Relaxed structures: ZrS

Films of ZrS with (100) faces were cut to different thicknesses. Each has the bulk's composition, and bare surfaces. The in-plane lattice was held at the bulk's, and all atoms relaxed.

ZrS (P4/nmm), relaxed in r2SCAN:
{"group": "P4/nmm", "origin": 2, "cell": {"a": 3.601, "c": 5.554}, "sites": [["S", "2c", 0.25, 0.25, 0.2962], ["Zr", "2c", 0.25, 0.25, 0.8138]]}

ZrS (P4/nmm), relaxed in r2SCAN+SOC:
{"group": "P4/nmm", "origin": 2, "cell": {"a": 3.601, "c": 5.556}, "sites": [["S", "2c", 0.25, 0.25, 0.2963], ["Zr", "2c", 0.25, 0.25, 0.8139]]}

The (100) surface of ZrS (P4/nmm), 5.4 Å film, relaxed in r2SCAN (doubtful: the cell's symmetry or starting geometry may have kept it from a lower structure):
6
Lattice="3.6011 0 0 0 5.5549 0 0 0 16.5797" pbc="T T F"
S 0 1.482 6.381
Zr 0 4.256 6.693
Zr 1.801 1.491 8.29
S 1.801 4.265 8.29
Zr 0 4.256 9.887
S 0 1.482 10.198

The (100) surface of ZrS (P4/nmm), 5.4 Å film, relaxed in PBEsol (doubtful: the cell's symmetry or starting geometry may have kept it from a lower structure):
6
Lattice="3.5764 0 0 0 5.4077 0 0 0 16.5797" pbc="T T F"
S 0 1.444 6.365
Zr 0 4.147 6.699
Zr 1.788 1.446 8.29
S 1.788 4.149 8.29
Zr 0 4.147 9.881
S 0 1.444 10.214

The (100) surface of ZrS (P4/nmm), 5.4 Å film, relaxed in r2SCAN+SOC:
6
Lattice="3.6003 0 0 0 5.5571 0 0 0 16.5797" pbc="T T F"
S 0 1.456 6.404
Zr 0 4.026 6.68
Zr 1.8 1.833 8.29
S 1.8 4.443 8.29
Zr 0 4.026 9.9
S 0 1.456 10.176

The (100) surface of ZrS (P4/nmm), 8.9 Å film, relaxed in r2SCAN:
10
Lattice="3.6011 0 0 0 5.5549 0 0 0 20.1595" pbc="T T F"
S 0 1.541 6.299
Zr 0 4.538 6.694
Zr 1.801 1.067 8.095
S 1.801 3.963 8.326
S 0 1.59 10.08
Zr 0 4.534 10.08
S 1.801 3.963 11.833
Zr 1.801 1.067 12.065
Zr 0 4.538 13.465
S 0 1.541 13.86

The (100) surface of ZrS (P4/nmm), 8.9 Å film, relaxed in PBEsol:
10
Lattice="3.5764 0 0 0 5.4077 0 0 0 20.1595" pbc="T T F"
S 0 1.478 6.3
Zr 0 4.308 6.73
Zr 1.788 1.101 8.115
S 1.788 3.884 8.346
S 0 1.611 10.08
Zr 0 4.438 10.08
S 1.788 3.884 11.814
Zr 1.788 1.101 12.045
Zr 0 4.308 13.43
S 0 1.478 13.86

The (100) surface of ZrS (P4/nmm), 8.9 Å film, relaxed in r2SCAN+SOC:
10
Lattice="3.6003 0 0 0 5.5571 0 0 0 20.1595" pbc="T T F"
S 0 1.542 6.301
Zr 0 4.542 6.695
Zr 1.8 1.067 8.097
S 1.8 3.962 8.327
S 0 1.591 10.08
Zr 0 4.536 10.08
S 1.8 3.962 11.833
Zr 1.8 1.067 12.062
Zr 0 4.542 13.464
S 0 1.542 13.859

The (100) surface of ZrS (P4/nmm), 12.5 Å film, relaxed in r2SCAN:
14
Lattice="3.6011 0 0 0 5.5549 0 0 0 23.7392" pbc="T T F"
S 0 1.526 6.287
Zr 0 4.51 6.735
Zr 1.801 1.069 8.096
S 1.801 3.93 8.342
S 0 1.642 10.039
Zr 0 4.551 10.084
Zr 1.801 1.055 11.87
S 1.801 3.94 11.87
S 0 1.642 13.7
Zr 0 4.551 13.655
S 1.801 3.93 15.398
Zr 1.801 1.069 15.643
Zr 0 4.51 17.004
S 0 1.526 17.452

The (100) surface of ZrS (P4/nmm), 12.5 Å film, relaxed in PBEsol:
14
Lattice="3.5764 0 0 0 5.4077 0 0 0 23.7392" pbc="T T F"
S 0 1.445 6.317
Zr 0 4.275 6.787
Zr 1.788 1.084 8.148
S 1.788 3.822 8.38
S 0 1.648 10.046
Zr 0 4.438 10.1
Zr 1.788 1.105 11.87
S 1.788 3.874 11.87
Zr 0 4.438 13.639
S 0 1.648 13.693
S 1.788 3.822 15.359
Zr 1.788 1.084 15.591
Zr 0 4.275 16.952
S 0 1.445 17.422

The (100) surface of ZrS (P4/nmm), 12.5 Å film, relaxed in r2SCAN+SOC:
14
Lattice="3.6003 0 0 0 5.5571 0 0 0 23.7392" pbc="T T F"
S 0 1.526 6.288
Zr 0 4.512 6.734
Zr 1.8 1.069 8.098
S 1.8 3.931 8.341
S 0 1.644 10.04
Zr 0 4.553 10.083
Zr 1.8 1.055 11.87
S 1.8 3.941 11.87
S 0 1.644 13.7
Zr 0 4.553 13.656
S 1.8 3.931 15.398
Zr 1.8 1.069 15.642
Zr 0 4.512 17.005
S 0 1.526 17.451

The (100) surface of ZrS (P4/nmm), 16.1 Å film, relaxed in r2SCAN:
18
Lattice="3.6011 0 0 0 5.5549 0 0 0 27.3189" pbc="T T F"
S 0 1.556 6.257
Zr 0 4.559 6.724
Zr 1.801 1.1 8.076
S 1.801 3.922 8.336
S 0 1.666 9.996
Zr 0 4.527 10.135
Zr 1.801 1.016 11.756
S 1.801 3.888 11.893
S 0 1.579 13.659
Zr 0 4.513 13.659
S 1.801 3.888 15.426
Zr 1.801 1.016 15.563
Zr 0 4.527 17.184
S 0 1.666 17.323
S 1.801 3.922 18.983
Zr 1.801 1.1 19.243
Zr 0 4.559 20.594
S 0 1.556 21.062

The (100) surface of ZrS (P4/nmm), 16.1 Å film, relaxed in PBEsol:
18
Lattice="3.5764 0 0 0 5.4077 0 0 0 27.3189" pbc="T T F"
S 0 1.469 6.311
Zr 0 4.308 6.797
Zr 1.788 1.083 8.135
S 1.788 3.802 8.399
S 0 1.636 10.027
Zr 0 4.407 10.155
Zr 1.788 1.064 11.814
S 1.788 3.823 11.902
S 0 1.621 13.659
Zr 0 4.417 13.659
S 1.788 3.823 15.417
Zr 1.788 1.064 15.505
Zr 0 4.407 17.164
S 0 1.636 17.292
S 1.788 3.802 18.92
Zr 1.788 1.083 19.184
Zr 0 4.308 20.522
S 0 1.469 21.008

The (100) surface of ZrS (P4/nmm), 16.1 Å film, relaxed in r2SCAN+SOC:
18
Lattice="3.6003 0 0 0 5.5571 0 0 0 27.3189" pbc="T T F"
S 0 1.555 6.258
Zr 0 4.56 6.725
Zr 1.8 1.099 8.078
S 1.8 3.923 8.337
S 0 1.667 9.997
Zr 0 4.53 10.134
Zr 1.8 1.018 11.759
S 1.8 3.889 11.893
S 0 1.583 13.659
Zr 0 4.516 13.659
S 1.8 3.889 15.426
Zr 1.8 1.018 15.56
Zr 0 4.53 17.185
S 0 1.667 17.322
S 1.8 3.923 18.982
Zr 1.8 1.099 19.241
Zr 0 4.56 20.594
S 0 1.555 21.061
